Relaxed structures: TiO2

A uniaxial stress strained TiO2 along [110]. Positive strain is tensile. The atoms and the rest of the lattice relaxed, so that the only stress is the imposed one.

TiO2 (P42/mnm), +1.5% uniaxial strain along [110], relaxed in PBEsol (VASP):
{"group": "Cmmm", "cell": {"a": 6.508, "b": 6.595, "c": 2.928}, "sites": [["O", "4g", 0.1952, 0, 0], ["O", "4j", 0, 0.3047, 0.5], ["Ti", "2b", 0, 0.5, 0], ["Ti", "2d", 0, 0, 0.5]]}

TiO2 (P42/mnm), +3% uniaxial strain along [110], relaxed in PBEsol (VASP):
{"group": "Cmmm", "cell": {"a": 6.518, "b": 6.692, "c": 2.914}, "sites": [["O", "4g", 0.1947, 0, 0], ["O", "4j", 0, 0.3054, 0.5], ["Ti", "2b", 0, 0.5, 0], ["Ti", "2d", 0, 0, 0.5]]}

TiO2 (P42/mnm), +4.5% uniaxial strain along [110], relaxed in PBEsol (VASP):
{"group": "Cmmm", "cell": {"a": 6.529, "b": 6.79, "c": 2.903}, "sites": [["O", "4g", 0.1942, 0, 0], ["O", "4j", 0, 0.3064, 0.5], ["Ti", "2b", 0, 0.5, 0], ["Ti", "2d", 0, 0, 0.5]]}

TiO2 (P42/mnm), +4.5% uniaxial strain along [110], relaxed in LDA (GPAW):
{"group": "Cmmm", "cell": {"a": 6.471, "b": 6.733, "c": 2.883}, "sites": [["O", "4g", 0.1948, 0, 0], ["O", "4j", 0, 0.3056, 0.5], ["Ti", "2b", 0, 0.5, 0], ["Ti", "2d", 0, 0, 0.5]]}

TiO2 (P42/mnm), +4.5% uniaxial strain along [110], relaxed in r2SCAN (VASP):
{"group": "Cmmm", "cell": {"a": 6.536, "b": 6.798, "c": 2.921}, "sites": [["O", "4g", 0.1939, 0, 0], ["O", "4j", 0, 0.3066, 0.5], ["Ti", "2b", 0, 0.5, 0], ["Ti", "2d", 0, 0, 0.5]]}

TiO2 (P42/mnm), +4.5% uniaxial strain along [110], other dimensions held, relaxed in PBEsol (VASP):
{"group": "Cmmm", "cell": {"a": 6.497, "b": 6.79, "c": 2.943}, "sites": [["O", "4g", 0.1936, 0, 0], ["O", "4j", 0, 0.3068, 0.5], ["Ti", "2b", 0, 0.5, 0], ["Ti", "2d", 0, 0, 0.5]]}
